Computed properties of Al2HfN (Immm)

Al2HfN was derived from Sc2ZrN (Immm) by replacing Zr by Hf, then replacing Sc by Al.

Method
The geometry is from r2SCAN (our DFT code, 500 eV cutoff) under symmetry constraints. Single-point runs followed with RPA@r2SCAN (VASP). Values from PBEsol (our DFT code) and the machine-learned potential PET-OMat-S follow a separate relaxation.

Computing times, on virtual CPUs of a shared Intel Xeon server
Method | k-points | One run
r2SCAN (our DFT code) | 12×12×12 | 3.2 min on 2 CPUs
PBEsol (our DFT code) | 12×12×12 | 1.9 min on 1 CPU
v2-sregTM (VASP) | 12×12×12 | not given
r2SCAN+D3(BJ) (our DFT code) | 12×12×12 | 2.1 min on 1 CPU
RPA@r2SCAN (VASP) | n/a | not given
PET-OMat-S | n/a | under 1 s on 1 CPU
One run is the wall time to compute the 4-atom cell from scratch, at fixed geometry with those k-points, plus any analysis of its bands, orbitals and charges, which differs between methods. The RPA's time for a cell covers about twenty starts of its program, on the primitive cell and several k-meshes, which count as one run.

The RPA's numerical error is about 5 meV per atom in a crystal with a clear gap and 15 in one without, or at times three times that, so it doesn't resolve smaller differences. The density of states is a broadened average over interpolated bands, and can be 20% or more from the value at the Fermi level itself.

Structure
data_Al2HfN
_symmetry_space_group_name_H-M 'Immm'
_symmetry_Int_Tables_number 71
_cell_length_a 3.063
_cell_length_b 4.401
_cell_length_c 8.417
_cell_angle_alpha 90
_cell_angle_beta 90
_cell_angle_gamma 90
loop_
_atom_site_label
_atom_site_fract_x
_atom_site_fract_y
_atom_site_fract_z
N1 0 0.5 0
Al1 0 0 0.3349
Hf1 0 0 0

Stability
At 0 K, r2SCAN finds no imaginary vibration at the zone centre, though PET-OMat-S finds it unstable against strain.

Properties
Property | Method and value
Formation energy (eV/atom) | r2SCAN gives −0.600, PBEsol gives −0.608, RPA@r2SCAN gives −0.559, PET-OMat-S gives −0.570
Volume per atom (Å³) | r2SCAN gives 14.18, PBEsol gives 14.09, PET-OMat-S gives 14.28
Bulk modulus (GPa) | PBEsol gives 137
Density of states at E_F (states/eV per atom) | r2SCAN gives 0.22, PBEsol gives 0.24
Shear modulus (GPa) | PBEsol gives 75
Debye temperature from elasticity (K) | PBEsol gives 441
Highest phonon at Γ (cm⁻¹) | r2SCAN gives 470, PBEsol gives 468, PET-OMat-S gives 438

It has no band gap in r2SCAN.